Orthorhombic TmGd2Ag3Ga8 from first principles

The starting structure is that of Tm3Ag3Ga8 (Immm), with the Tm on one of its sites replaced by Gd.

Method
VASP relaxed the atoms and the lattice in PBE+U, with PBE PAW potentials (Ga_d, Ag, Gd, Tm_3), a 520 eV cutoff, Gaussian smearing of 0.1 eV, U = 6 eV on Gd f and 4×4×4 k-points along the computed cell's own vectors. The spins are collinear and spin–orbit coupling is left out, so no moment has an orbital part. An atom's moment is the part within a sphere round it, so the atoms' moments needn't add up to the cell's. In a test, a search of spin orders like the one below ended with antiparallel spins for three in four known antiferromagnets, and with parallel ones for seven in eight ferromagnets.

Computing times, on virtual CPUs of a shared Intel Xeon server
Method | k-points | Work | Runs | Total CPU time
PBE+U (VASP) | 4×4×4 | 1 cell of 28 atoms, relaxed | 9 | 54 h
A total includes any relaxation, mostly from another method's geometry, and further runs for band edges, spin states, other properties or references, whose cells and meshes can differ.

The 4f electrons of Tm are frozen in the core, as in Tm³⁺, so no computed moment includes theirs. By Hund's rules the free ion has 7 μB, from spin and orbit together, and a crystal's field can lower that. The PBE+U formation energy is against the pure elements, each relaxed by the same method, and has no fitted corrections. In a test on known compounds, such values lay typically 0.05 eV per atom from measured enthalpies, and over 0.18 in one case of ten. It doesn't show whether the crystal is stable against other compounds.

Structure
The crystal is orthorhombic (Immm). Its 28-atom cell in fractional coordinates:
a, b, c = 8.377, 8.377, 8.711 Å; α, β, γ = 105.07°, 74.93°, 77.79°
Ga 0.6387 0.0773 0.8597
Ga 0.3613 0.9227 0.6403
Ga 0.0773 0.6387 0.6403
Ga 0.9227 0.3613 0.8597
Ga 0.526 0.7883 0.8156
Ga 0.474 0.2117 0.6844
Ga 0.7883 0.526 0.6844
Ga 0.2117 0.474 0.8156
Ga 0.6387 0.0773 0.3597
Ga 0.3613 0.9227 0.1403
Ga 0.0773 0.6387 0.1403
Ga 0.9227 0.3613 0.3597
Ga 0.526 0.7883 0.3156
Ga 0.474 0.2117 0.1844
Ga 0.7883 0.526 0.1844
Ga 0.2117 0.474 0.3156
Ag 0 0 0.75
Ag 0.1949 0.8051 0.9026
Ag 0.8051 0.1949 0.5974
Ag 0 0 0.25
Ag 0.1949 0.8051 0.4026
Ag 0.8051 0.1949 0.0974
Gd 0.201 0.201 0
Gd 0.799 0.799 0
Gd 0.201 0.201 0.5
Gd 0.799 0.799 0.5
Tm 0.5 0.5 0
Tm 0.5 0.5 0.5

Spin moments in μB, without the 4f electrons of Tm, in the same order of atoms:
PBE+U: 0.00 0.00 0.00 0.00 0.00 0.00 0.00 0.00 0.00 0.00 0.00 0.00 0.00 0.00 0.00 0.00 0.00 0.00 0.00 0.00 0.00 0.00 6.94 −6.94 −6.94 6.94 0.00 0.00

Results
Net spin moment of the 28-atom cell, without the 4f electrons of Tm: PBE+U gives 0.00 μB
Formation energy: PBE+U gives −0.431 eV/atom
Volume: PBE+U gives 19.42 Å³ per atom

In PBE+U the state given has antiparallel spins that cancel, and no gap or one of under 0.1 eV. Its spins started with sizes of 7 μB on Gd. The cell was doubled to hold this order. The crystal was first relaxed from a start with parallel spins, and two other patterns of signs were then tried at that geometry. The lower lay 2 meV per atom of Gd below the first state, so it was relaxed in its turn and is the one given. The first had parallel spins, with a net moment of 28.52 μB for this cell. So small a difference leaves the true order open. The relaxation kept the symmetry of the atoms and their starting spins. Any distortions of under 0.02 Å were then averaged out.